Computed properties of V2SnSiO8 (Imm2)

V2SnSiO8 was derived from SiO2 (P42/mnm) by replacing 50% of the Si by Ge in an ordered pattern, then replacing 50% of the Si by Sn in an ordered pattern, then replacing Ge by V.

Method
We optimised the atoms and lattice with plane-wave PBEsol in VASP, keeping the symmetry. For comparison we relaxed it with the machine-learned potential MACE-MPA-0.

Computing times, on virtual CPUs of a shared server
Method | k-points | Work | Runs | Total CPU time
PBEsol (VASP) | 8×8×8 | 5 cells of 12 atoms, relaxed | 43 | 4.7 h
MACE-MPA-0 | n/a | 5 cells of 12 atoms, relaxed, some with phonons and elastic constants | 154 | 1.7 min
This crystal was computed as one of a series. A total includes any relaxation, mostly from another method's geometry, and further runs for band edges, spin states, other properties or references, whose cells and meshes can differ.

PBEsol often misses the gap of magnetic compounds like this one. Bulk V2SnSiO8 was computed with parallel spins. At its relaxed geometry under PBEsol, one antiparallel start ends about 40 meV per magnetic atom higher, and no other order was tried.

Structure
The crystal is orthorhombic (Imm2). Its primitive cell in extended XYZ format, in Å:
12
Lattice="-3.1632 -2.9495 3.1623 -3.1632 -2.9495 -3.1623 3.1632 -2.9495 3.1623" pbc="T T T"
O -1.322 -3.033 3.162
O -1.31 -5.766 3.162
O 0 -4.548 1.183
O 0 -1.374 1.154
O 1.322 -3.033 3.162
O -1.853 -2.817 0
O -3.163 -7.497 1.98
O -3.163 -4.323 2.008
V 0 -4.419 3.162
V 0 -2.986 0
Sn -3.163 -4.416 0
Si 0 -0.031 0

V has 6 O at 1.86 to 1.98 Å; Si has 6 O at 1.77 to 1.84 Å; Sn has 6 O at 2.01 to 2.07 Å.

Properties
Property | PBEsol | MACE-MPA-0
Formation energy (eV/atom) | −2.293 | n/a
Spin moment per atom (μB) | 0.17 | n/a
Volume per atom (Å³) | 9.83 | 10.31
Bulk modulus (GPa) | n/a | 225

It has no band gap in PBEsol.

Stability
At 0 K, MACE-MPA-0 finds no imaginary vibration at the zone centre.